Relaxed structures: SrCa2Ir

One point defect at a time was put into SrCa2Ir: Sr-on-Ca antisite; Ca-on-Sr antisite; Ir vacancy. The perfect cell has 24 atoms. Its lattice was held, and the atoms relaxed.

A neutral Sr-on-Ca antisite in SrCa2Ir (Cmcm), 24-atom cell, relaxed in r2SCAN:
24
Lattice="6.394 6.2711 0 -6.394 6.2711 0 0 0 9.3245" pbc="T T T"
Ca -0.006 4.29 0.642
Ca 4.268 4.29 0.642
Sr -4.263 4.365 0.629
Ir 2.131 3.189 2.33
Sr 2.131 7.163 2.334
Sr -0.001 0.953 2.357
Ir -2.109 3.118 2.368
Sr -2.13 7.224 2.357
Ir -0.022 9.389 2.368
Ca 0.003 4.29 4.027
Ca 4.259 4.29 4.027
Ca -4.263 4.254 4.051
Ca -0.009 8.247 5.293
Ca 4.271 8.247 5.293
Ca -4.263 8.261 5.309
Ir -0.002 3.123 6.992
Sr -2.122 5.342 6.952
Sr 2.131 5.36 6.991
Ir -2.13 9.394 6.992
Ir 2.131 9.351 6.958
Sr -0.009 11.613 6.952
Ca -0.022 8.232 8.675
Ca 4.284 8.232 8.675
Ca -4.263 8.289 8.677

A neutral Sr-on-Ca antisite in SrCa2Ir (Cmcm), 24-atom cell, relaxed in PBEsol:
24
Lattice="6.3449 6.1098 0 -6.3449 6.1098 0 0 0 9.2056" pbc="T T T"
Ca -0.008 4.191 0.622
Ca 4.238 4.191 0.622
Sr -4.23 4.264 0.607
Sr -0.001 0.901 2.327
Ir -2.094 3.047 2.333
Ir 2.115 3.11 2.3
Sr -2.114 7.01 2.327
Sr 2.115 6.957 2.303
Ir -0.021 9.157 2.333
Ca -4.23 4.16 4.007
Ca 0.004 4.19 3.988
Ca 4.226 4.19 3.988
Ca -4.23 8.037 5.228
Ca -0.008 8.023 5.215
Ca 4.238 8.023 5.215
Ir -0.001 3.033 6.903
Sr -2.106 5.231 6.866
Sr 2.115 5.245 6.903
Ir -2.113 9.143 6.903
Ir 2.115 9.106 6.873
Sr -0.009 11.341 6.866
Ca -0.019 8.01 8.578
Ca 4.249 8.01 8.578
Ca -4.23 8.063 8.58

A neutral Ca-on-Sr antisite in SrCa2Ir (Cmcm), 24-atom cell, relaxed in r2SCAN:
{"group": "Amm2", "cell": {"a": 9.324, "b": 12.788, "c": 12.542}, "sites": [["Ca", "2a", 0, 0, 0.4221], ["Ca", "4c", 0.1816, 0, 0.6772], ["Ca", "4c", 0.3182, 0, 0.9884], ["Ca", "8f", 0.1799, 0.163, 0.1744], ["Ca", "8f", 0.3174, 0.165, 0.4928], ["Ir", "2a", 0, 0, 0.0751], ["Ir", "2b", 0.5, 0, 0.5848], ["Ir", "4d", 0, 0.1653, 0.5859], ["Ir", "4e", 0.5, 0.1661, 0.0799], ["Sr", "2b", 0.5, 0, 0.2576], ["Sr", "4d", 0, 0.1706, 0.9047], ["Sr", "4e", 0.5, 0.1692, 0.7596]]}

A neutral Ca-on-Sr antisite in SrCa2Ir (Cmcm), 24-atom cell, relaxed in PBEsol:
{"group": "Amm2", "cell": {"a": 9.206, "b": 12.69, "c": 12.22}, "sites": [["Ca", "2a", 0, 0, 0.4193], ["Ca", "4c", 0.1828, 0, 0.6779], ["Ca", "4c", 0.3171, 0, 0.9878], ["Ca", "8f", 0.1812, 0.1632, 0.1755], ["Ca", "8f", 0.3162, 0.1652, 0.4917], ["Ir", "2a", 0, 0, 0.0766], ["Ir", "2b", 0.5, 0, 0.5839], ["Ir", "4d", 0, 0.1654, 0.5861], ["Ir", "4e", 0.5, 0.1662, 0.0795], ["Sr", "2b", 0.5, 0, 0.2599], ["Sr", "4d", 0, 0.17, 0.9029], ["Sr", "4e", 0.5, 0.1689, 0.7617]]}

A neutral Ir vacancy in SrCa2Ir (Cmcm), 24-atom cell, relaxed in r2SCAN:
{"group": "Amm2", "cell": {"a": 9.324, "b": 12.788, "c": 12.542}, "sites": [["Ca", "4c", 0.1842, 0, 0.6777], ["Ca", "4c", 0.3285, 0, 0.9857], ["Ca", "8f", 0.1896, 0.1698, 0.1768], ["Ca", "8f", 0.319, 0.1673, 0.4905], ["Ir", "2b", 0.5, 0, 0.579], ["Ir", "4d", 0, 0.1729, 0.5916], ["Ir", "4e", 0.5, 0.1653, 0.0833], ["Sr", "2a", 0, 0, 0.4184], ["Sr", "2b", 0.5, 0, 0.262], ["Sr", "4d", 0, 0.1742, 0.8962], ["Sr", "4e", 0.5, 0.1651, 0.7584]]}

A neutral Ir vacancy in SrCa2Ir (Cmcm), 24-atom cell, relaxed in PBEsol:
{"group": "Amm2", "cell": {"a": 9.206, "b": 12.69, "c": 12.22}, "sites": [["Ca", "4c", 0.1855, 0, 0.6787], ["Ca", "4c", 0.3271, 0, 0.9841], ["Ca", "8f", 0.1905, 0.1685, 0.1773], ["Ca", "8f", 0.3177, 0.1673, 0.4899], ["Ir", "2b", 0.5, 0, 0.5791], ["Ir", "4d", 0, 0.173, 0.5929], ["Ir", "4e", 0.5, 0.1649, 0.0825], ["Sr", "2a", 0, 0, 0.4178], ["Sr", "2b", 0.5, 0, 0.264], ["Sr", "4d", 0, 0.1746, 0.8938], ["Sr", "4e", 0.5, 0.1657, 0.7605]]}
